Relaxed structures: SrCu2O2

The amount of Ir in SrCu2O2 was varied, by putting it in place of one Sr atom in cells of 50 and 20 atoms. In each cell the atoms and the lattice relaxed.

Ir substituting for Sr in SrCu2O2 (I41/amd), 10% Ir, spin-polarized, relaxed in r2SCAN:
{"group": "I-4", "cell": {"a": 12.75, "c": 9.118}, "sites": [["Cu", "8g", 0.018, 0.2603, 0.8832], ["Cu", "8g", 0.0348, 0.6077, 0.1343], ["Cu", "8g", 0.0587, 0.1024, 0.6624], ["Cu", "8g", 0.1502, 0.7963, 0.1214], ["Cu", "8g", 0.1548, 0.2968, 0.6165], ["Ir", "2a", 0, 0, 0], ["O", "4e", 0, 0, 0.213], ["O", "4f", 0, 0.5, 0.0125], ["O", "8g", 0.0601, 0.7252, 0.2405], ["O", "8g", 0.094, 0.7014, 0.7694], ["O", "8g", 0.1042, 0.1846, 0.5096], ["O", "8g", 0.1376, 0.2473, 0.992], ["Sr", "2d", 0, 0.5, 0.75], ["Sr", "8g", 0.0786, 0.71, 0.4998], ["Sr", "8g", 0.1091, 0.1793, 0.2298]]}

Ir substituting for Sr in SrCu2O2 (I41/amd), 10% Ir, spin-polarized, relaxed in PBEsol:
{"group": "I-4", "cell": {"a": 12.583, "c": 9.12}, "sites": [["Cu", "8g", 0.0153, 0.2558, 0.8854], ["Cu", "8g", 0.037, 0.6079, 0.1318], ["Cu", "8g", 0.0607, 0.1067, 0.6707], ["Cu", "8g", 0.1459, 0.7993, 0.1146], ["Cu", "8g", 0.1552, 0.2979, 0.6169], ["Ir", "2a", 0, 0, 0], ["O", "4e", 0, 0, 0.2122], ["O", "4f", 0, 0.5, 0.0095], ["O", "8g", 0.0624, 0.7252, 0.2414], ["O", "8g", 0.0939, 0.7023, 0.7661], ["O", "8g", 0.1037, 0.1848, 0.511], ["O", "8g", 0.1355, 0.2462, 0.9966], ["Sr", "2d", 0, 0.5, 0.75], ["Sr", "8g", 0.0788, 0.7081, 0.4986], ["Sr", "8g", 0.1088, 0.1809, 0.2343]]}

Ir substituting for Sr in SrCu2O2 (I41/amd), 25% Ir, spin-polarized, relaxed in r2SCAN:
{"group": "C222", "cell": {"a": 8.602, "b": 8.654, "c": 8.123}, "sites": [["Cu", "8l", 0.1184, 0.1551, 0.6398], ["Cu", "8l", 0.1401, 0.388, 0.8801], ["Ir", "2c", 0, 0.5, 0.5], ["O", "4g", 0, 0.2805, 0], ["O", "4h", 0, 0.2768, 0.5], ["O", "8l", 0.1981, 0.0144, 0.7798], ["Sr", "2a", 0, 0, 0], ["Sr", "4k", 0.25, 0.25, 0.2732]]}

Ir substituting for Sr in SrCu2O2 (I41/amd), 25% Ir, spin-polarized, relaxed in PBEsol (doubtful: it relaxed to a cell whose proportions differ from the given one's by over 8%):
{"group": "C222", "cell": {"a": 8.364, "b": 9.017, "c": 7.48}, "sites": [["Cu", "8l", 0.1198, 0.3968, 0.8536], ["Cu", "8l", 0.1223, 0.1555, 0.6293], ["Ir", "2c", 0, 0.5, 0.5], ["O", "4g", 0, 0.274, 0], ["O", "4h", 0, 0.2861, 0.5], ["O", "8l", 0.2032, 0.0083, 0.7638], ["Sr", "2a", 0, 0, 0], ["Sr", "4k", 0.25, 0.25, 0.234]]}
